Relaxed structures from a DFT study of Ir on Y's site in Y2O3 (Ia-3)

They can include metastable forms and reference structures, such as a clean host or a free molecule. Learned potentials proposed many of the starting structures, and made any amorphous part.

A periodic cell (IrO48Y31), relaxed in HSE06:
80
Lattice="0 0 -10.6087 0 10.6087 0 10.6087 0 0" pbc="T T T"
Y 7.993 2.255 -10.594
Y 2.631 2.974 -10.583
O 9.2 9.284 -9.662
O 3.837 1.386 -9.565
O 6.812 3.918 -9.569
O 1.491 6.71 -9.574
O 9.659 1.406 -9.286
O 1.043 3.838 -9.226
O 6.356 6.813 -9.244
O 4.221 9.125 -9.234
O 1.325 9.658 -9.203
O 6.708 1.036 -9.119
O 3.923 4.257 -9.116
O 9.229 6.386 -9.13
Y 0.014 7.993 -8.356
Y 5.319 2.655 -8.306
Y 2.975 0.026 -7.98
Y 2.303 5.319 -7.956
Y 7.616 5.316 -7.967
Y 8.351 10.591 -7.997
Y 0.026 2.632 -7.636
Y 5.293 7.965 -7.621
O 1.386 1.044 -6.773
O 9.239 4.25 -6.817
O 3.92 6.358 -6.793
O 6.69 9.566 -6.816
O 4.256 1.496 -6.687
O 6.357 3.819 -6.689
O 1.041 6.813 -6.694
O 9.572 9.117 -6.712
O 9.126 1.377 -6.39
O 1.494 3.923 -6.354
O 6.788 6.686 -6.359
O 3.793 9.24 -6.361
Y -0.001 0 -5.307
Y 5.303 0 -5.306
Y 2.654 2.305 -5.291
Y 7.964 2.989 -5.318
Y -0.001 5.304 -5.307
Y 5.302 5.304 -5.308
Y 2.642 7.618 -5.296
Y 7.953 8.303 -5.324
O 6.813 1.368 -4.254
O 3.818 3.921 -4.254
O 9.11 6.684 -4.26
O 1.48 9.232 -4.226
O 1.035 1.492 -3.901
O 9.565 3.794 -3.92
O 4.249 6.789 -3.925
O 6.351 9.111 -3.927
O 3.917 1.043 -3.797
O 6.686 4.251 -3.822
O 1.367 6.358 -3.797
O 9.221 9.563 -3.84
Y 5.315 2.643 -2.994
Y 10.581 7.977 -2.977
Y 8.303 5.288 -2.656
Y 2.253 0.017 -2.616
Y 2.99 5.292 -2.647
Y 7.633 10.583 -2.635
Y 10.591 2.614 -2.258
Y 5.287 7.954 -2.308
O 1.376 4.222 -1.484
O 6.683 6.352 -1.5
O 3.897 9.573 -1.495
O 9.282 0.95 -1.41
O 6.384 1.482 -1.379
O 4.249 3.793 -1.371
O 9.562 6.772 -1.388
O 0.948 9.201 -1.327
O 1.407 1.325 -0.951
O 9.116 3.898 -1.038
O 3.793 6.69 -1.045
O 6.77 9.223 -1.049
Ir 0.001 0.002 -0.001
Y 5.304 5.304 -0.004
Y 10.607 5.304 -0.003
Y 7.976 7.635 -0.029
Y 2.613 8.351 -0.021
Y 5.303 10.607 -0.001

A periodic cell (IrO48Y31, charge -1, net moment 1 μB), relaxed in HSE06:
80
Lattice="0 0 -10.6087 0 10.6087 0 10.6087 0 0" pbc="T T T"
Y 7.962 2.298 -10.58
Y 2.619 2.965 -10.593
O 3.815 1.387 -9.564
O 6.774 3.938 -9.563
O 1.49 6.693 -9.572
O 9.159 9.311 -9.618
O 1.047 3.834 -9.219
O 6.359 6.818 -9.241
O 4.254 9.132 -9.224
O 1.356 9.623 -9.219
O 6.642 1.029 -9.115
O 9.372 1.713 -9.076
O 3.911 4.257 -9.121
O 9.231 6.385 -9.13
Y 0.011 8.023 -8.37
Y 5.3 2.653 -8.305
Y 2.968 0.014 -7.992
Y 8.341 0.056 -7.993
Y 2.296 5.317 -7.961
Y 7.611 5.311 -7.968
Y 10.597 2.665 -7.599
Y 5.305 7.976 -7.617
O 1.379 1.049 -6.786
O 9.222 4.285 -6.778
O 3.929 6.351 -6.804
O 6.692 9.578 -6.806
O 4.249 1.496 -6.684
O 6.348 3.819 -6.685
O 1.036 6.817 -6.707
O 9.57 9.133 -6.719
O 6.791 6.69 -6.359
O 3.806 9.235 -6.365
O 9.127 1.384 -6.291
O 1.508 3.94 -6.332
Y -0.001 -0.001 -5.307
Y 5.303 0 -5.307
Y 2.644 2.289 -5.285
Y 7.96 2.999 -5.296
Y 5.304 5.304 -5.306
Y 10.608 5.304 -5.307
Y 2.646 7.61 -5.318
Y 7.962 8.319 -5.328
O 3.815 3.918 -4.255
O 9.098 6.668 -4.282
O 1.479 9.224 -4.321
O 6.8 1.373 -4.248
O 1.036 1.474 -3.895
O 9.57 3.791 -3.906
O 4.258 6.79 -3.929
O 6.357 9.113 -3.93
O 3.915 1.03 -3.809
O 6.678 4.256 -3.808
O 1.385 6.323 -3.836
O 9.228 9.559 -3.828
Y 5.301 2.632 -2.996
Y 0.008 7.943 -3.015
Y 8.31 5.292 -2.654
Y 2.996 5.297 -2.646
Y 2.266 10.553 -2.62
Y 7.637 10.592 -2.622
Y 5.308 7.955 -2.309
Y 10.596 2.586 -2.243
O 1.375 4.224 -1.484
O 6.695 6.351 -1.492
O 1.234 8.895 -1.538
O 3.964 9.578 -1.499
O 9.25 0.985 -1.395
O 6.353 1.476 -1.389
O 4.247 3.791 -1.372
O 9.56 6.774 -1.395
O 3.831 6.671 -1.051
O 1.447 1.297 -0.995
O 9.116 3.914 -1.042
O 6.791 9.221 -1.049
Y 5.302 0 -0.003
Ir 10.607 -0.001 -0.003
Y 5.303 5.304 -0.002
Y 10.607 5.303 -0.002
Y 7.987 7.643 -0.022
Y 2.644 8.31 -0.033

A periodic cell (IrO48Y31, charge -2), relaxed in HSE06:
80
Lattice="0 0 -10.6087 0 10.6087 0 10.6087 0 0" pbc="T T T"
Y 5.31 0.007 -10.591
Y 7.971 2.309 -10.582
Y 2.623 2.953 -10.599
O 1.488 6.683 -9.579
O 9.181 9.33 -9.642
O 3.812 1.393 -9.546
O 6.777 3.937 -9.549
O 1.379 9.608 -9.26
O 1.051 3.829 -9.221
O 6.381 6.821 -9.234
O 4.273 9.138 -9.209
O 6.627 1.032 -9.101
O 3.916 4.256 -9.119
O 9.234 6.387 -9.133
O 9.239 1.855 -8.969
Y 0.011 8.039 -8.392
Y 5.295 2.654 -8.294
Y 2.96 0.011 -7.996
Y 8.345 0.08 -8.01
Y 2.298 5.316 -7.964
Y 7.612 5.31 -7.961
Y 10.592 2.676 -7.59
Y 5.308 7.98 -7.615
O 1.369 1.051 -6.797
O 9.204 4.287 -6.77
O 3.925 6.35 -6.8
O 6.69 9.586 -6.8
O 4.24 1.496 -6.673
O 6.333 3.825 -6.672
O 1.03 6.819 -6.735
O 9.555 9.136 -6.741
O 3.807 9.231 -6.366
O 9.105 1.387 -6.268
O 1.508 3.943 -6.338
O 6.783 6.688 -6.347
Y 10.586 0.006 -5.311
Y 2.627 2.285 -5.268
Y 7.947 2.997 -5.285
Y 5.284 5.306 -5.287
Y 10.598 5.303 -5.324
Y 2.619 7.608 -5.313
Y 7.959 8.325 -5.332
Y 5.292 10.606 -5.299
O 1.424 9.234 -4.424
O 9.095 6.663 -4.285
O 6.776 1.377 -4.241
O 3.791 3.93 -4.231
O 1.024 1.459 -3.904
O 9.563 3.781 -3.907
O 1.371 6.264 -3.913
O 4.255 6.802 -3.914
O 6.35 9.115 -3.926
O 3.888 1.009 -3.807
O 6.662 4.254 -3.795
O 9.207 9.559 -3.839
Y 5.267 2.63 -2.983
Y 0.004 7.93 -3.012
Y 8.313 5.284 -2.656
Y 2.964 5.382 -2.613
Y 2.256 10.452 -2.608
Y 7.644 10.596 -2.612
Y 5.299 7.975 -2.283
Y 0.003 2.557 -2.248
O 1.77 8.325 -1.955
O 1.376 4.227 -1.476
O 6.72 6.362 -1.494
O 4.011 9.652 -1.467
O 9.259 0.988 -1.411
O 6.351 1.487 -1.387
O 4.237 3.805 -1.366
O 9.57 6.763 -1.398
O 1.491 1.275 -1.037
O 9.122 3.915 -1.047
O 3.92 6.669 -0.989
O 6.8 9.227 -1.043
Ir 0.064 10.524 -0.131
Y 0.002 5.297 -0.004
Y 5.327 5.299 -0.002
Y 8.008 7.66 -0.029
Y 2.633 8.3 -0.045

A periodic cell (IrO48Y31, charge +3, net moment 3 μB), relaxed in DD-RSH-CAM:
80
Lattice="0 0 -10.6087 0 10.6087 0 10.6087 0 0" pbc="T T T"
Y 7.93 2.288 -10.599
Y 2.676 3.024 -10.534
O 9.333 9.375 -9.849
O 3.861 1.398 -9.569
O 6.815 3.907 -9.575
O 1.477 6.761 -9.564
O 9.845 1.274 -9.378
O 1.232 9.848 -9.337
O 1.041 3.861 -9.213
O 6.356 6.808 -9.249
O 4.163 9.134 -9.229
O 6.761 1.046 -9.133
O 3.917 4.258 -9.121
O 9.226 6.445 -9.136
Y 5.331 2.672 -8.297
Y 0.011 7.931 -8.323
Y 7.611 5.327 -7.954
Y 3.023 0.077 -7.934
Y 2.313 5.331 -7.939
Y 8.319 10.597 -7.933
Y 0.076 2.677 -7.587
Y 5.28 7.95 -7.614
O 9.246 4.252 -6.811
O 3.908 6.367 -6.776
O 9.56 9.13 -6.764
O 6.7 9.571 -6.82
O 1.397 1.042 -6.749
O 4.257 1.49 -6.693
O 6.365 3.835 -6.702
O 1.036 6.817 -6.704
O 9.133 1.381 -6.448
O 1.489 3.917 -6.353
O 6.773 6.699 -6.37
O 3.799 9.247 -6.359
Y 5.304 0 -5.307
Y 10.608 -0.001 -5.307
Y 2.671 2.314 -5.279
Y 7.95 2.996 -5.331
Y -0.001 5.304 -5.306
Y 5.303 5.304 -5.307
Y 2.657 7.612 -5.283
Y 7.935 8.295 -5.334
O 6.807 1.362 -4.254
O 9.117 6.691 -4.261
O 3.834 3.909 -4.244
O 1.474 9.227 -4.165
O 9.57 3.791 -3.91
O 4.241 6.774 -3.912
O 6.348 9.118 -3.92
O 9.209 9.566 -3.864
O 3.906 1.037 -3.794
O 1.046 1.478 -3.85
O 6.698 4.241 -3.837
O 1.36 6.357 -3.802
Y 5.326 2.658 -2.999
Y 10.53 7.931 -3.027
Y 2.287 0.012 -2.68
Y 2.995 5.28 -2.661
Y 8.294 5.277 -2.675
Y 7.582 10.531 -2.68
Y 10.597 2.678 -2.291
Y 5.276 7.936 -2.316
O 1.381 4.164 -1.477
O 6.69 6.35 -1.493
O 3.845 9.561 -1.481
O 6.444 1.475 -1.384
O 4.251 3.8 -1.364
O 9.565 6.747 -1.4
O 9.375 0.761 -1.277
O 0.761 9.334 -1.235
O 9.129 3.846 -1.05
O 3.79 6.701 -1.04
O 6.746 9.21 -1.044
O 1.273 1.233 -0.765
Y 7.93 7.584 -0.08
Y 5.303 -0.001 -0.003
Ir 10.607 0 -0.003
Y 5.303 5.305 -0.002
Y 10.607 5.304 -0.002
Y 2.677 8.32 -0.014

A periodic cell (IrO48Y31, charge +2, net moment 2 μB), relaxed in DD-RSH-CAM:
80
Lattice="0 0 -10.6087 0 10.6087 0 10.6087 0 0" pbc="T T T"
Y 7.955 2.27 -10.596
Y 2.659 3.007 -10.55
O 9.305 9.353 -9.782
O 3.854 1.394 -9.567
O 6.815 3.909 -9.568
O 1.48 6.746 -9.569
O 9.78 1.3 -9.358
O 1.254 9.778 -9.308
O 1.042 3.855 -9.217
O 6.357 6.809 -9.246
O 4.175 9.135 -9.231
O 6.746 1.042 -9.13
O 3.916 4.254 -9.122
O 9.227 6.433 -9.138
Y 5.329 2.666 -8.303
Y 0.015 7.956 -8.34
Y 3.006 0.06 -7.951
Y 7.612 5.326 -7.958
Y 8.337 10.591 -7.959
Y 2.308 5.33 -7.945
Y 0.06 2.66 -7.603
Y 5.282 7.955 -7.616
O 1.393 1.043 -6.756
O 9.242 4.25 -6.812
O 3.911 6.364 -6.778
O 6.698 9.566 -6.818
O 4.253 1.489 -6.695
O 6.363 3.832 -6.699
O 1.041 6.815 -6.701
O 9.565 9.127 -6.748
O 9.133 1.38 -6.437
O 1.488 3.917 -6.357
O 6.774 6.697 -6.367
O 3.798 9.243 -6.361
Y 5.303 0 -5.307
Y 10.608 0 -5.307
Y 2.665 2.308 -5.282
Y 7.955 2.995 -5.328
Y 5.303 5.304 -5.307
Y 10.607 5.304 -5.307
Y 2.651 7.613 -5.286
Y 7.941 8.299 -5.332
O 6.808 1.365 -4.253
O 9.119 6.691 -4.256
O 3.832 3.911 -4.247
O 1.473 9.228 -4.177
O 1.041 1.481 -3.865
O 9.565 3.793 -3.912
O 4.243 6.776 -3.914
O 6.353 9.12 -3.92
O 9.213 9.565 -3.858
O 3.908 1.042 -3.796
O 6.696 4.244 -3.836
O 1.364 6.358 -3.801
Y 5.325 2.653 -2.998
Y 10.546 7.948 -3.01
Y 2.269 0.017 -2.655
Y 2.994 5.282 -2.655
Y 8.298 5.279 -2.669
Y 7.601 10.548 -2.663
Y 10.591 2.652 -2.273
Y 5.278 7.942 -2.312
O 1.379 4.175 -1.476
O 6.691 6.354 -1.491
O 3.861 9.566 -1.483
O 6.432 1.473 -1.383
O 4.249 3.799 -1.368
O 9.564 6.753 -1.397
O 9.352 0.83 -1.306
O 0.826 9.307 -1.256
O 9.127 3.863 -1.045
O 3.792 6.699 -1.045
O 6.752 9.214 -1.046
O 1.301 1.255 -0.831
Y 7.947 7.601 -0.064
Y 5.303 0 -0.002
Ir 10.607 -0.001 -0.003
Y -0.001 5.304 -0.002
Y 5.303 5.304 -0.003
Y 2.651 8.338 -0.018

A periodic cell (IrO48Y31, charge +1, net moment 1 μB), relaxed in DD-RSH-CAM:
80
Lattice="0 0 -10.6087 0 10.6087 0 10.6087 0 0" pbc="T T T"
Y 2.642 2.995 -10.563
O 9.289 9.323 -9.741
O 3.85 1.391 -9.568
O 6.807 3.913 -9.564
O 1.486 6.719 -9.567
O 9.744 1.337 -9.344
O 1.042 3.848 -9.218
O 6.36 6.808 -9.244
O 4.204 9.133 -9.23
O 1.315 9.684 -9.236
O 6.742 1.041 -9.135
O 3.916 4.25 -9.125
O 9.227 6.415 -9.141
Y 0.027 7.976 -8.351
Y 5.326 2.659 -8.306
Y 2.989 0.039 -7.967
Y 7.613 5.321 -7.965
Y 8.356 10.59 -7.987
Y 2.307 5.32 -7.946
Y 0.046 2.646 -7.616
Y 5.292 7.96 -7.617
O 1.39 1.046 -6.756
O 9.239 4.248 -6.812
O 3.916 6.362 -6.782
O 6.7 9.566 -6.818
O 4.255 1.487 -6.69
O 6.361 3.83 -6.697
O 1.051 6.808 -6.695
O 9.569 9.13 -6.739
O 9.134 1.38 -6.426
O 1.483 3.913 -6.356
O 6.778 6.694 -6.364
O 3.801 9.236 -6.361
Y 5.302 -0.001 -5.306
Y 10.607 0.001 -5.306
Y 2.661 2.301 -5.285
Y 7.957 2.996 -5.325
Y 5.302 5.303 -5.308
Y 10.607 5.305 -5.308
Y 2.651 7.612 -5.288
Y 7.946 8.307 -5.331
O 6.804 1.371 -4.254
O 9.122 6.695 -4.256
O 3.827 3.914 -4.248
O 1.472 9.228 -4.189
O 1.039 1.48 -3.874
O 9.556 3.801 -3.919
O 4.246 6.777 -3.917
O 6.353 9.12 -3.923
O 9.216 9.561 -3.857
O 3.905 1.044 -3.794
O 6.69 4.248 -3.833
O 1.367 6.359 -3.803
Y 5.317 2.649 -2.997
Y 10.562 7.962 -2.997
Y 8.299 5.287 -2.667
Y 2.25 0.016 -2.628
Y 2.992 5.288 -2.648
Y 7.617 10.572 -2.648
Y 10.576 2.632 -2.263
Y 5.278 7.95 -2.308
O 1.379 4.191 -1.474
O 6.69 6.36 -1.49
O 3.865 9.569 -1.477
O 9.292 0.922 -1.376
O 6.4 1.474 -1.383
O 4.245 3.799 -1.37
O 9.563 6.761 -1.396
O 0.861 9.272 -1.27
O 9.121 3.89 -1.045
O 3.801 6.694 -1.048
O 6.757 9.217 -1.047
O 1.318 1.285 -0.874
Ir 0 0 -0.001
Y 7.977 2.261 -0.001
Y 0 5.305 -0.003
Y 5.304 5.303 -0.003
Y 7.963 7.613 -0.048
Y 2.629 8.347 -0.006
Y 5.304 10.607 -0.002

A periodic cell (IrO48Y31), relaxed in DD-RSH-CAM:
80
Lattice="0 0 -10.6087 0 10.6087 0 10.6087 0 0" pbc="T T T"
Y 7.998 2.247 -10.598
Y 2.631 2.983 -10.587
O 9.209 9.282 -9.664
O 3.843 1.391 -9.565
O 6.805 3.913 -9.567
O 1.478 6.716 -9.573
O 9.663 1.396 -9.288
O 1.046 3.844 -9.22
O 6.359 6.804 -9.237
O 4.221 9.137 -9.231
O 1.323 9.666 -9.215
O 6.716 1.038 -9.131
O 3.918 4.254 -9.122
O 9.227 6.389 -9.138
Y 0.015 8.001 -8.363
Y 5.321 2.654 -8.313
Y 2.98 0.024 -7.978
Y 2.298 5.323 -7.957
Y 7.612 5.313 -7.968
Y 8.361 10.597 -8.001
Y 0.023 2.632 -7.628
Y 5.29 7.964 -7.615
O 1.389 1.047 -6.766
O 9.235 4.25 -6.807
O 3.917 6.358 -6.783
O 6.695 9.563 -6.81
O 4.254 1.489 -6.692
O 6.357 3.827 -6.693
O 1.043 6.805 -6.698
O 9.568 9.127 -6.719
O 9.135 1.381 -6.389
O 1.488 3.919 -6.357
O 6.781 6.691 -6.364
O 3.803 9.235 -6.361
Y 5.303 0 -5.308
Y 2.655 2.298 -5.29
Y 7.963 2.997 -5.318
Y 5.305 5.305 -5.305
Y 10.607 5.304 -5.307
Y 2.643 7.613 -5.297
Y 7.951 8.308 -5.322
Y 0 10.607 -5.308
O 6.803 1.373 -4.252
O 3.825 3.918 -4.252
O 9.119 6.688 -4.259
O 1.472 9.227 -4.222
O 1.038 1.479 -3.894
O 9.563 3.802 -3.915
O 4.248 6.782 -3.92
O 6.351 9.121 -3.923
O 3.912 1.044 -3.805
O 6.689 4.247 -3.828
O 1.372 6.359 -3.808
O 9.217 9.562 -3.847
Y 5.312 2.643 -2.998
Y 10.581 7.976 -2.985
Y 8.306 5.288 -2.659
Y 2.247 0.013 -2.611
Y 2.995 5.295 -2.646
Y 7.625 10.581 -2.634
Y 10.594 2.609 -2.25
Y 5.288 7.953 -2.303
O 1.379 4.221 -1.476
O 6.687 6.351 -1.49
O 3.891 9.568 -1.483
O 9.282 0.946 -1.401
O 6.388 1.474 -1.384
O 4.249 3.806 -1.376
O 9.561 6.762 -1.393
O 0.945 9.21 -1.328
O 9.127 3.892 -1.043
O 3.801 6.697 -1.047
O 6.763 9.217 -1.048
O 1.395 1.323 -0.947
Y 5.303 0.002 -0.004
Y -0.001 5.303 -0.002
Y 5.302 5.305 0
Y 7.976 7.625 -0.029
Y 2.608 8.362 -0.014
Ir 10.605 10.606 -0.004

A periodic cell (IrO48Y31, charge -1, net moment 1 μB), relaxed in DD-RSH-CAM:
80
Lattice="0 0 -10.6087 0 10.6087 0 10.6087 0 0" pbc="T T T"
Y 7.967 2.295 -10.575
Y 2.621 2.968 -10.595
O 3.82 1.39 -9.561
O 6.766 3.935 -9.56
O 1.48 6.697 -9.57
O 9.163 9.308 -9.611
O 1.049 3.839 -9.216
O 6.36 6.809 -9.236
O 4.25 9.138 -9.223
O 1.359 9.616 -9.223
O 6.643 1.033 -9.124
O 9.366 1.709 -9.065
O 3.907 4.254 -9.129
O 9.227 6.387 -9.138
Y 0.009 8.024 -8.372
Y 5.299 2.653 -8.309
Y 2.972 0.013 -7.992
Y 8.338 0.058 -7.991
Y 2.292 5.317 -7.962
Y 7.607 5.311 -7.967
Y 10.589 2.668 -7.595
Y 5.303 7.975 -7.615
O 1.38 1.054 -6.782
O 9.216 4.285 -6.768
O 3.924 6.352 -6.796
O 6.693 9.572 -6.795
O 4.246 1.488 -6.689
O 6.349 3.827 -6.688
O 1.041 6.808 -6.71
O 9.566 9.143 -6.721
O 6.783 6.694 -6.362
O 3.815 9.231 -6.368
O 9.135 1.388 -6.29
O 1.498 3.936 -6.337
Y -0.001 -0.001 -5.308
Y 5.303 0 -5.307
Y 2.644 2.286 -5.287
Y 7.959 3.002 -5.296
Y 5.304 5.304 -5.306
Y 10.608 5.304 -5.307
Y 2.647 7.607 -5.318
Y 7.962 8.322 -5.326
O 3.824 3.914 -4.253
O 9.109 6.672 -4.278
O 1.472 9.221 -4.322
O 6.792 1.377 -4.246
O 1.04 1.465 -3.893
O 9.565 3.799 -3.903
O 4.256 6.782 -3.925
O 6.36 9.121 -3.925
O 3.914 1.035 -3.819
O 6.683 4.254 -3.816
O 1.391 6.323 -3.846
O 9.226 9.555 -3.832
Y 5.302 2.632 -2.998
Y 0.016 7.94 -3.019
Y 8.314 5.293 -2.652
Y 3.001 5.296 -2.647
Y 2.268 10.551 -2.622
Y 7.634 10.594 -2.621
Y 5.309 7.955 -2.305
Y 10.598 2.585 -2.241
O 1.379 4.222 -1.476
O 6.699 6.353 -1.484
O 1.24 8.899 -1.549
O 3.963 9.574 -1.49
O 9.246 0.993 -1.391
O 6.358 1.471 -1.391
O 4.247 3.8 -1.377
O 9.558 6.769 -1.397
O 3.84 6.674 -1.055
O 6.785 9.218 -1.052
O 1.443 1.3 -1.002
O 9.125 3.91 -1.045
Y 5.302 0 -0.003
Ir 10.607 -0.001 -0.003
Y 5.302 5.304 -0.002
Y 10.607 5.303 -0.002
Y 7.986 7.64 -0.02
Y 2.639 8.314 -0.038

A periodic cell (IrO48Y31, charge -2), relaxed in HSE06:
80
Lattice="0 0 -10.6087 0 10.6087 0 10.6087 0 0" pbc="T T T"
Y 7.962 2.312 -10.591
Y 2.617 2.951 -10.596
O 3.807 1.385 -9.556
O 6.752 3.937 -9.573
O 1.497 6.675 -9.576
O 9.146 9.329 -9.609
O 1.051 3.829 -9.22
O 6.38 6.816 -9.243
O 4.281 9.133 -9.215
O 1.38 9.598 -9.239
O 6.609 1.008 -9.115
O 3.91 4.25 -9.123
O 9.235 6.383 -9.139
O 9.119 1.986 -8.881
Y 0.011 8.044 -8.394
Y 5.299 2.646 -8.307
Y 2.965 0.006 -8.001
Y 8.348 0.102 -8.014
Y 2.298 5.314 -7.965
Y 7.62 5.288 -7.978
Y 10.605 2.678 -7.582
Y 5.323 7.98 -7.622
O 1.385 1.044 -6.794
O 9.219 4.301 -6.756
O 3.937 6.348 -6.813
O 6.705 9.591 -6.808
O 4.25 1.494 -6.679
O 6.344 3.815 -6.684
O 1.037 6.819 -6.727
O 9.57 9.138 -6.736
O 6.798 6.682 -6.364
O 3.817 9.222 -6.37
O 1.52 3.946 -6.327
O 9.133 1.383 -6.239
Y 2.637 2.28 -5.278
Y 7.965 2.996 -5.29
Y 5.3 5.3 -5.306
Y 10.607 5.301 -5.314
Y 2.636 7.6 -5.326
Y 7.969 8.323 -5.343
Y 5.302 10.601 -5.308
Y 10.606 10.607 -5.312
O 1.458 9.221 -4.406
O 9.09 6.655 -4.295
O 6.785 1.373 -4.248
O 3.806 3.92 -4.245
O 1.038 1.464 -3.899
O 9.57 3.779 -3.902
O 1.38 6.285 -3.881
O 4.263 6.788 -3.926
O 6.357 9.102 -3.939
O 3.893 1 -3.809
O 6.667 4.248 -3.8
O 9.217 9.558 -3.841
Y 5.279 2.616 -2.994
Y 0.002 7.929 -3.033
Y 8.316 5.282 -2.656
Y 2.983 5.337 -2.632
Y 2.254 10.472 -2.608
Y 7.648 10.588 -2.618
Y 5.31 7.962 -2.301
Y 0 2.554 -2.244
O 1.604 8.488 -1.82
O 1.379 4.219 -1.481
O 6.71 6.352 -1.501
O 4.009 9.614 -1.493
O 9.241 1.004 -1.404
O 6.341 1.472 -1.401
O 4.24 3.791 -1.376
O 9.567 6.764 -1.405
O 6.805 9.219 -1.056
O 1.482 1.272 -1.03
O 9.12 3.92 -1.045
O 3.886 6.66 -1.025
Y 0.005 5.299 -0.007
Y 5.315 5.3 -0.005
Y 8.011 7.655 -0.035
Y 2.652 8.286 -0.032
Ir 0.021 10.588 -0.044
Y 5.306 10.608 -0.003

A periodic cell (IrO48Y31, charge -2), relaxed in DD-RSH-CAM:
80
Lattice="0 0 -10.6087 0 10.6087 0 10.6087 0 0" pbc="T T T"
Y 7.963 2.316 -10.589
Y 2.618 2.952 -10.596
O 3.809 1.387 -9.555
O 6.747 3.936 -9.566
O 1.491 6.677 -9.571
O 9.143 9.324 -9.593
O 1.054 3.833 -9.218
O 6.38 6.804 -9.238
O 4.281 9.142 -9.209
O 1.386 9.581 -9.242
O 6.61 1.016 -9.122
O 3.907 4.246 -9.131
O 9.232 6.386 -9.148
O 9.121 1.971 -8.884
Y 0.005 8.047 -8.392
Y 5.296 2.646 -8.307
Y 2.966 0.008 -8.004
Y 8.341 0.099 -8.011
Y 2.296 5.313 -7.966
Y 7.62 5.292 -7.976
Y 10.594 2.681 -7.583
Y 5.324 7.979 -7.622
O 1.384 1.048 -6.793
O 3.933 6.351 -6.806
O 6.702 9.586 -6.796
O 4.245 1.487 -6.681
O 6.347 3.822 -6.688
O 9.215 4.298 -6.748
O 1.044 6.811 -6.73
O 9.565 9.148 -6.734
O 6.791 6.686 -6.364
O 3.823 9.218 -6.376
O 1.51 3.941 -6.332
O 9.139 1.387 -6.241
Y 2.634 2.276 -5.28
Y 7.964 2.995 -5.287
Y 5.3 5.298 -5.306
Y 10.607 5.302 -5.314
Y 2.636 7.601 -5.329
Y 7.97 8.325 -5.342
Y 5.298 10.598 -5.306
Y 10.604 10.607 -5.312
O 1.449 9.218 -4.404
O 9.1 6.66 -4.289
O 6.775 1.376 -4.247
O 3.813 3.914 -4.245
O 1.04 1.455 -3.9
O 9.565 3.788 -3.9
O 1.386 6.288 -3.89
O 4.259 6.782 -3.922
O 6.363 9.108 -3.934
O 3.892 1.005 -3.815
O 6.672 4.247 -3.807
O 9.214 9.553 -3.842
Y 5.282 2.621 -2.995
Y 0.009 7.921 -3.034
Y 8.316 5.282 -2.655
Y 2.987 5.337 -2.635
Y 2.266 10.475 -2.61
Y 7.647 10.594 -2.617
Y 5.314 7.961 -2.301
Y 0.002 2.552 -2.244
O 1.606 8.492 -1.818
O 1.385 4.216 -1.473
O 6.715 6.358 -1.494
O 4.013 9.611 -1.484
O 9.234 1.023 -1.406
O 6.341 1.466 -1.403
O 4.237 3.797 -1.379
O 9.56 6.764 -1.407
O 6.804 9.217 -1.063
O 1.483 1.272 -1.048
O 9.127 3.922 -1.047
O 3.896 6.661 -1.03
Ir 0.022 10.583 -0.053
Y 0.006 5.301 -0.01
Y 5.316 5.298 -0.007
Y 8.008 7.655 -0.028
Y 2.654 8.282 -0.034
Y 5.309 10.607 -0.001

A periodic cell (IrO48Y31, charge -1, atomic moments summing to 0.9 μB), relaxed in r2SCAN:
80
Lattice="0 0 -10.6087 0 10.6087 0 10.6087 0 0" pbc="T T T"
Y 2.619 2.965 -10.595
Y 2.616 8.338 -10.554
O 3.822 1.378 -9.563
O 6.803 3.915 -9.583
O 1.496 6.641 -9.581
O 9.21 9.247 -9.619
O 9.61 1.451 -9.309
O 1.044 3.81 -9.225
O 6.357 6.804 -9.237
O 4.313 9.125 -9.226
O 6.713 1.033 -9.131
O 3.926 4.251 -9.109
O 9.217 6.348 -9.13
O 1.524 9.371 -8.892
Y 5.324 2.644 -8.317
Y 0.022 7.954 -8.304
Y 2.306 5.298 -7.956
Y 7.613 5.299 -7.977
Y 8.362 10.595 -8.017
Y 3.005 10.603 -7.946
Y 0.015 2.619 -7.646
Y 5.311 7.96 -7.612
O 1.388 1.045 -6.777
O 9.238 4.249 -6.821
O 3.925 6.346 -6.793
O 6.7 9.572 -6.821
O 4.279 1.513 -6.667
O 6.351 3.811 -6.688
O 1.044 6.776 -6.669
O 9.568 9.111 -6.69
O 9.122 1.374 -6.379
O 6.803 6.676 -6.351
O 1.49 3.912 -6.35
O 3.826 9.225 -6.325
Y 2.649 2.299 -5.292
Y 7.963 2.993 -5.311
Y 5.302 5.303 -5.304
Y 10.606 5.302 -5.305
Y 2.641 7.614 -5.299
Y 7.955 8.307 -5.316
Y 5.301 10.607 -5.305
Y 10.606 10.607 -5.305
O 6.778 1.381 -4.285
O 3.802 3.931 -4.259
O 9.115 6.694 -4.26
O 1.483 9.233 -4.23
O 1.035 1.494 -3.919
O 9.559 3.83 -3.939
O 4.252 6.795 -3.921
O 6.325 9.094 -3.943
O 3.905 1.034 -3.789
O 6.679 4.26 -3.816
O 1.366 6.357 -3.788
O 9.216 9.562 -3.832
Y 5.293 2.646 -2.997
Y 10.588 7.988 -2.964
Y 7.598 0.003 -2.663
Y 8.297 5.309 -2.654
Y 2.243 0.013 -2.592
Y 2.991 5.306 -2.633
Y 10.583 2.653 -2.305
Y 5.28 7.962 -2.293
O 9.079 1.236 -1.718
O 1.386 4.259 -1.478
O 6.677 6.355 -1.499
O 3.891 9.572 -1.479
O 6.292 1.481 -1.383
O 4.247 3.803 -1.372
O 9.561 6.796 -1.385
O 0.994 9.155 -1.301
O 1.393 1.358 -0.99
O 9.107 3.965 -1.03
O 3.8 6.692 -1.027
O 6.782 9.228 -1.046
Y 7.988 2.269 -0.054
Y 5.301 5.303 0
Y 10.605 5.302 0
Y 7.984 7.64 -0.015
Y 5.301 10.608 -0.001
Ir 10.605 10.607 -0.001
